Relaxed structures: GaAlAs2

Films of GaAlAs2 with (110) faces were cut to different thicknesses. Each has the bulk's composition, and bare surfaces. Indices refer to the conventional cell of the ordered crystal (Pmn21). On the cubic axes of the simpler crystal in which Al and Ga aren't told apart, (110) is of the type {310}. The in-plane lattice was held at the bulk's, and all atoms relaxed.

GaAlAs2 (Pmn21), relaxed in PBEsol (VASP):
{"group": "Pmn2_1", "cell": {"a": 4.013, "b": 8.03, "c": 5.663}, "sites": [["Al", "2a", 0, 0.3749, 0.0005], ["As", "2a", 0, 0.125, 0.7493], ["As", "2a", 0, 0.6255, 0.7507], ["Ga", "2a", 0, 0.876, 0.9995]]}

The (110) surface of GaAlAs2 (Pmn21), 3.6 Å film, relaxed in PBEsol (VASP):
8
Lattice="5.6632 0 0 0 8.9763 0 0 0 15.697" pbc="T T F"
As 3.709 8.907 6.249
As 1.94 7.211 6.422
Al 5.445 7.683 7.441
Ga 3.064 1.776 7.725
Ga 0.233 2.71 7.972
Al 2.613 5.779 8.256
As 4.771 6.251 9.275
As 0.878 4.555 9.449

The (110) surface of GaAlAs2 (Pmn21), 7.2 Å film, relaxed in PBEsol (VASP):
16
Lattice="5.6632 0 0 0 8.9763 0 0 0 19.2966" pbc="T T F"
Ga 0.422 1.438 6.152
As 1.926 7.938 6.682
As 3.816 0.493 7.417
Al 2.321 5.778 7.864
As 1.246 3.569 8.102
Al 0.052 8.13 8.463
As 4.366 6.099 9.06
Ga 2.841 1.998 9.17
Ga 0.01 4.283 10.126
As 1.534 0.181 10.237
Al 2.884 7.126 10.834
As 4.077 2.711 11.194
Al 5.153 0.502 11.433
As 0.984 5.788 11.88
As 4.758 7.319 12.615
Ga 3.254 4.842 13.145

The (110) surface of GaAlAs2 (Pmn21), 10.8 Å film, relaxed in PBEsol (VASP):
24
Lattice="5.6632 0 0 0 8.9763 0 0 0 22.8963" pbc="T T F"
As 2.073 7.771 6.6
Ga 4.455 3.159 7.033
As 3.902 0.459 7.252
Al 2.646 5.697 7.822
As 1.443 3.545 8.139
Al 0.161 8.136 8.229
Ga 2.908 1.743 9.194
As 4.555 6.225 9.216
As 1.436 0.039 10.145
Ga 0.227 4.372 10.133
Al 2.955 7.202 10.879
As 4.386 2.642 10.993
As 1.554 5.433 11.903
Al 0.124 0.873 12.017
Ga 3.059 3.702 12.763
As 4.268 8.035 12.751
As 1.723 1.85 13.681
Ga 0.076 6.331 13.703
Al 2.993 8.915 14.668
As 4.275 4.53 14.757
Al 5.477 2.378 15.074
As 1.071 7.615 15.644
Ga 1.624 4.915 15.863
As 4.904 0.303 16.296
